Relaxed structures: HfAu2Al

Films of HfAu2Al with (10-10) faces were cut to different thicknesses. Each has the bulk's composition, and bare surfaces. Indices refer to the conventional cell of the ordered crystal (P63/mmc). The in-plane lattice was held at the bulk's, and all atoms relaxed.

HfAu2Al (P63/mmc), relaxed in PBEsol:
{"group": "P6_3/mmc", "cell": {"a": 4.398, "c": 8.562}, "sites": [["Al", "2a", 0, 0, 0], ["Au", "4f", "1/3", "2/3", 0.589], ["Hf", "2c", "1/3", "2/3", 0.25]]}

The (10-10) surface of HfAu2Al (P63/mmc), 3.8 Å film, relaxed in r2SCAN:
8
Lattice="4.41 0 0 0 8.6453 0 0 0 15.5395" pbc="T T F"
Au 0 4.931 6.215
Au 0 8.037 6.215
Hf 0 2.161 7.171
Al 2.205 0 7.77
Al 2.205 4.323 7.77
Hf 0 6.484 8.368
Au 0 0.609 9.324
Au 0 3.714 9.324

The (10-10) surface of HfAu2Al (P63/mmc), 3.8 Å film, relaxed in PBEsol:
8
Lattice="4.3981 0 0 0 8.5619 0 0 0 15.5395" pbc="T T F"
Au 0 4.92 6.254
Au 0 7.923 6.254
Hf 0 2.14 7.113
Al 2.199 0 7.77
Al 2.199 4.281 7.77
Hf 0 6.421 8.427
Au 0 0.639 9.286
Au 0 3.642 9.286

The (10-10) surface of HfAu2Al (P63/mmc), 7.6 Å film, relaxed in r2SCAN:
16
Lattice="4.41 0 0 0 8.6453 0 0 0 19.3487" pbc="T T F"
Au 0 5.095 6.566
Au 0 7.873 6.566
Hf 0 2.161 7.017
Al 2.205 0.237 7.45
Al 2.205 4.085 7.45
Hf 0 6.484 9.011
Au 0 0.753 9.371
Au 0 3.569 9.371
Au 2.205 5.076 9.977
Au 2.205 7.892 9.977
Hf 2.205 2.161 10.338
Al 0 4.56 11.899
Al 0 8.408 11.899
Hf 2.205 6.484 12.332
Au 2.205 0.772 12.783
Au 2.205 3.55 12.783

The (10-10) surface of HfAu2Al (P63/mmc), 7.6 Å film, relaxed in PBEsol:
16
Lattice="4.3981 0 0 0 8.5619 0 0 0 19.3487" pbc="T T F"
Au 0 5.043 6.579
Au 0 7.8 6.579
Hf 0 2.14 6.999
Al 2.199 0.235 7.469
Al 2.199 4.046 7.469
Hf 0 6.421 9.012
Au 0 0.741 9.348
Au 0 3.54 9.348
Au 2.199 5.022 10.001
Au 2.199 7.821 10.001
Hf 2.199 2.14 10.336
Al 0 4.516 11.88
Al 0 8.326 11.88
Hf 2.199 6.421 12.35
Au 2.199 0.762 12.77
Au 2.199 3.519 12.77

The (10-10) surface of HfAu2Al (P63/mmc), 11.4 Å film, relaxed in r2SCAN:
24
Lattice="4.41 0 0 0 8.6453 0 0 0 23.158" pbc="T T F"
Au 0 5.111 6.61
Au 0 7.857 6.61
Hf 0 2.161 6.756
Al 2.205 0.345 7.482
Al 2.205 3.978 7.482
Au 0 0.754 9.149
Au 0 3.568 9.149
Hf 0 6.484 9.058
Au 2.205 5.089 10.217
Au 2.205 7.879 10.217
Hf 2.205 2.161 10.351
Al 0 0 11.579
Al 0 4.323 11.579
Hf 2.205 6.484 12.807
Au 2.205 0.766 12.941
Au 2.205 3.557 12.941
Au 0 5.077 14.009
Au 0 7.891 14.009
Hf 0 2.161 14.1
Al 2.205 4.668 15.676
Al 2.205 8.3 15.676
Hf 0 6.484 16.402
Au 0 0.789 16.548
Au 0 3.534 16.548

The (10-10) surface of HfAu2Al (P63/mmc), 11.4 Å film, relaxed in PBEsol:
24
Lattice="4.3981 0 0 0 8.5619 0 0 0 23.158" pbc="T T F"
Au 0 5.058 6.625
Au 0 7.785 6.625
Hf 0 2.14 6.752
Al 2.199 0.34 7.504
Al 2.199 3.941 7.504
Hf 0 6.421 9.063
Au 0 0.749 9.15
Au 0 3.532 9.15
Au 2.199 5.032 10.212
Au 2.199 7.811 10.212
Hf 2.199 2.14 10.373
Al 0 0 11.579
Al 0 4.281 11.579
Hf 2.199 6.421 12.785
Au 2.199 0.751 12.946
Au 2.199 3.53 12.946
Au 0 5.03 14.008
Au 0 7.813 14.008
Hf 0 2.14 14.095
Al 2.199 4.621 15.654
Al 2.199 8.221 15.654
Hf 0 6.421 16.406
Au 0 0.777 16.533
Au 0 3.504 16.533
